Crystal record: La3RhAg2In3 (P-62m)

The starting structure is a calculated one from the Open Quantum Materials Database.

Our DFT code relaxed the cell in r2SCAN, with our DFT code's soft PAW datasets, plane waves to 500 eV, Gaussian smearing of 0.1 eV. That geometry also served for the hybrid HSE06 (our DFT code). A copy was also relaxed with PBEsol (our DFT code) and the machine-learned potential PET-OMAD-S.

Computing times, on virtual CPUs of a shared AMD EPYC server
Method | k-points | One run
r2SCAN (our DFT code) | 5×5×7 | 63 s on 1 CPU
r2SCAN (VASP) | 5×5×7 | not given
PBEsol (our DFT code) | 5×5×7 | 35 s on 1 CPU
r2SCAN+SOC (our DFT code) | 5×5×7 | 84 s on 2 CPUs
HSE06 (our DFT code) | 5×5×7 | 63 s on 8 CPUs
PET-OMAD-S | n/a | under 1 s on 1 CPU
PBEsol+DMFT (w2dynamics) | 8×6×6 | not given
One run is the wall time to compute the 9-atom cell from scratch, at fixed geometry with those k-points, plus any analysis of its bands, orbitals and charges, which differs between methods. DMFT's k-points and times are for primitive cells, which can have fewer atoms, and one run covers its bands and all the iterations of its loop.

HSE06 tends to make a metal's bands too wide and its moments too large, so a GGA is often nearer to measurement. The density of states is a broadened average over interpolated bands, and can be 20% or more from the value at the Fermi level itself.

Property | Method and value
Formation energy (eV/atom) | r2SCAN gives −0.599, PBEsol gives −0.531, PET-OMAD-S gives −0.560
Volume per atom (Å³) | r2SCAN gives 25.12, PBEsol gives 24.10, PET-OMAD-S gives 24.19
Bulk modulus (GPa) | PBEsol gives 73
Density of states at E_F (states/eV per atom) | r2SCAN gives 0.90, HSE06 gives 0.80, PBEsol gives 0.93
Shear modulus (GPa) | PBEsol gives 25
Debye temperature from elasticity (K) | PBEsol gives 200
Highest phonon at Γ (cm⁻¹) | PBEsol gives 169, PET-OMAD-S gives 159

It has no band gap in r2SCAN. It has none in HSE06 either. Dynamical mean-field theory (PBEsol+DMFT in w2dynamics; U = 4.5 eV and J = 0.67 eV on Rh d; no 4f states) describes the paramagnet at 600 K. Such results depend on U and J. The paramagnet is a Fermi liquid. It has a mass enhancement of 1.0 and no large unscreened d moment.

At 0 K, PBEsol finds no imaginary vibration at the zone centre, though PET-OMAD-S finds it unstable, with imaginary vibration at the zone centre (down to 53i cm⁻¹).

The crystal is hexagonal (P-62m). Its primitive cell in extended XYZ format, in Å:
9
Lattice="7.6268 0 0 -3.8134 6.605 0 0 0 4.4872" pbc="T T T"
Rh 0 0 0
Ag 3.813 2.202 2.244
Ag 0 4.403 2.244
In -0.897 1.553 2.244
In 1.793 0 2.244
In 2.917 5.052 2.244
La -2.292 3.97 0
La 4.585 0 0
La 1.521 2.635 0